Relaxed structures: GaBP2

Shear strain was applied to GaBP2 between [0001] and [1-100]. The strain is the decrease of the right angle between them, in hundredths of a radian. Indices refer to the conventional cell of the ordered crystal (R3m). On the cubic axes of the simpler crystal in which B and Ga aren't told apart, [0001] is of the type <111> and [1-100] is of the type <211>. Only the atoms relaxed in the strained cells.

GaBP2 (R3m), +1.8% shear strain between [0001] and [1-100], relaxed in PBEsol (Quantum ESPRESSO):
{"group": "Cm", "cell": {"a": 6.076, "b": 3.508, "c": 6.167, "beta": 108.14}, "sites": [["B", "2a", 0.4975, 0.5, 0.9953], ["Ga", "2a", 0.0005, 0.5, 0.4955], ["P", "2a", 0.3645, 0, 0.0975], ["P", "2a", 0.3875, 0.5, 0.6617]]}

GaBP2 (R3m), +1.8% shear strain between [0001] and [1-100], relaxed in LDA (VASP):
{"group": "Cm", "cell": {"a": 6.042, "b": 3.488, "c": 6.126, "beta": 108.16}, "sites": [["B", "2a", 0.4976, 0.5, 0.9955], ["Ga", "2a", 0.0005, 0.5, 0.4955], ["P", "2a", 0.3647, 0, 0.0978], ["P", "2a", 0.3872, 0.5, 0.6612]]}

GaBP2 (R3m), +3.6% shear strain between [0001] and [1-100], relaxed in PBEsol (Quantum ESPRESSO):
{"group": "Cm", "cell": {"a": 6.077, "b": 3.508, "c": 6.133, "beta": 107.21}, "sites": [["B", "2a", 0.4966, 0.5, 0.9953], ["Ga", "2a", 0.0024, 0.5, 0.4954], ["P", "2a", 0.3633, 0, 0.0975], ["P", "2a", 0.3877, 0.5, 0.6617]]}

GaBP2 (R3m), +3.6% shear strain between [0001] and [1-100], relaxed in LDA (VASP):
{"group": "Cm", "cell": {"a": 6.042, "b": 3.488, "c": 6.093, "beta": 107.23}, "sites": [["B", "2a", 0.4967, 0.5, 0.9955], ["Ga", "2a", 0.0024, 0.5, 0.4954], ["P", "2a", 0.3635, 0, 0.0979], ["P", "2a", 0.3874, 0.5, 0.6612]]}

GaBP2 (R3m), +5.4% shear strain between [0001] and [1-100], relaxed in PBEsol (Quantum ESPRESSO):
{"group": "Cm", "cell": {"a": 6.078, "b": 3.508, "c": 6.099, "beta": 106.28}, "sites": [["B", "2a", 0.4957, 0.5, 0.9954], ["Ga", "2a", 0.0044, 0.5, 0.4951], ["P", "2a", 0.362, 0, 0.0977], ["P", "2a", 0.3879, 0.5, 0.6618]]}

GaBP2 (R3m), +5.4% shear strain between [0001] and [1-100], relaxed in LDA (VASP):
{"group": "Cm", "cell": {"a": 6.044, "b": 3.488, "c": 6.059, "beta": 106.3}, "sites": [["B", "2a", 0.4958, 0.5, 0.9955], ["Ga", "2a", 0.0043, 0.5, 0.4951], ["P", "2a", 0.3622, 0, 0.098], ["P", "2a", 0.3877, 0.5, 0.6613]]}
